Computed properties of Pt2IrSi3 (P4/mmm)

This crystal was derived from Ru2IrSi3 (P4/mmm; itself made from RuSi by substitution) by replacing Ru by Pt.

The geometry is from r2SCAN (our DFT code, 500 eV cutoff) under symmetry constraints. Values from the hybrid HSE06 (our DFT code), PBEsol (our DFT code) and r2SCAN-L (VASP) follow a separate relaxation.

Computing times, on virtual CPUs of a shared AMD EPYC server
Method | k-points | One run
r2SCAN (our DFT code) | 14×14×5 | 51 s on 1 CPU
r2SCAN (VASP) | 14×14×5 | not given
PBEsol (our DFT code) | 14×14×5 | 35 s on 1 CPU
LAK (VASP) | 14×14×5 | not given
r2SCAN-L (VASP) | 14×14×5 | not given
HSE06 (our DFT code) | 11×11×4 | 53 s on 4 CPUs
One run is the wall time to compute the 6-atom cell from scratch, at fixed geometry with those k-points, plus any analysis of its bands, orbitals and charges, which differs between methods.

A machine-learned potential finds that this structure, once disturbed, distorts and gains at least 332 meV per atom. HSE06 tends to make a metal's bands too wide and its moments too large, so a GGA is often nearer to measurement. r2SCAN-L is an orbital-free form of r2SCAN, which takes the density's Laplacian in place of the kinetic energy density. The density of states is a broadened average over interpolated bands, and can be 20% or more from the value at the Fermi level itself.

Property | Method and value
Formation energy (eV/atom) | r2SCAN gives −0.157, HSE06 gives −0.289, PBEsol gives −0.295, r2SCAN-L gives −0.058
Volume per atom (Å³) | r2SCAN gives 13.94, HSE06 gives 13.88, PBEsol gives 13.85, r2SCAN-L gives 14.27
Bulk modulus (GPa) | PBEsol gives 216
Density of states at E_F (states/eV per atom) | r2SCAN gives 0.40, HSE06 gives 0.34, PBEsol gives 0.46, r2SCAN-L gives 0.45
Highest phonon at Γ (cm⁻¹) | r2SCAN gives 317, PBEsol gives 325

It has no band gap in r2SCAN. It has none in HSE06 either. The machine-learned potential MACE-MPA-0 has no result, as it relaxes the crystal to another structure.

At 0 K, r2SCAN finds no imaginary vibration at the zone centre.

The crystal is tetragonal, P4/mmm (No. 123), with a = 3.079 Å, c = 8.826 Å. Its sites are Si 1c (1/2, 1/2, 0), 2h (1/2, 1/2, 0.340); Pt 2g (0, 0, 0.180); Ir 1b (0, 0, 1/2).